Trigonal ZrNbCGa from first principles

This crystal was modelled from ZrNbCGe (P-3m1) by replacing Ge by Ga.

How was it computed?
The geometry is from r2SCAN (500 eV cutoff) under symmetry constraints. Values from PBEsol and the machine-learned potential PET-MAD-S 1.6 follow a separate relaxation.

Computing times, on virtual CPUs of a shared AMD EPYC server
Method | k-points | One run
r2SCAN | 13×13×3 | 62 s on 1 CPU
PBEsol | 13×13×3 | 38 s on 1 CPU
r2SCAN+D3(BJ)-ATM | 13×13×3 | 32 s on 1 CPU
HSE06 | 11×11×3 | 52 s on 6 CPUs
PET-MAD-S 1.6 | n/a | under 1 s on 1 CPU
One run is the wall time to compute the 8-atom cell from scratch, at fixed geometry with those k-points, plus any analysis of its bands, orbitals and charges, which differs between methods.

The formation energy's elemental references include diamond-cubic C. The resistivity is only the part that phonons cause in a perfect, ordered crystal, by the Boltzmann equation with harmonic phonons and no thermal expansion. In tests, half of 74 compounds measured 1.1 to 2 times r2SCAN's value, or 1.2 to 2.1 times PBEsol's, in part from their defects. A quarter measured more, carbides often several times as much, and a few about a third less than was computed. The mean over directions is the inverse of the mean conductivity, and is near a polycrystal's value.

Where are the atoms?
Trigonal, P-3m1 (No. 164), with a = 3.237 Å, c = 13.827 Å
C 1a (0, 0, 0), 1b (0, 0, 1/2)
Ga 2d (2/3, 1/3, 0.2583)
Zr 2d (1/3, 2/3, 0.0934)
Nb 2d (1/3, 2/3, 0.4150)

What is known of its stability?
At 0 K, r2SCAN finds no imaginary vibration in a supercell of 400 atoms.

What does the calculation predict?
Property | r2SCAN | PBEsol | PET-MAD-S 1.6
Formation energy (eV/atom) | −0.737 | −0.701 | −0.729
Volume per atom (Å³) | 15.68 | 15.33 | 15.67
Resistivity from phonons at 300 K (mean over directions), in μΩ cm | 45.6 | 35.9 | n/a
Bulk modulus (GPa) | n/a | 162 | 153

It has no band gap in r2SCAN, and the states at the Fermi level are mainly Nb d and Zr d. It has none in HSE06 either.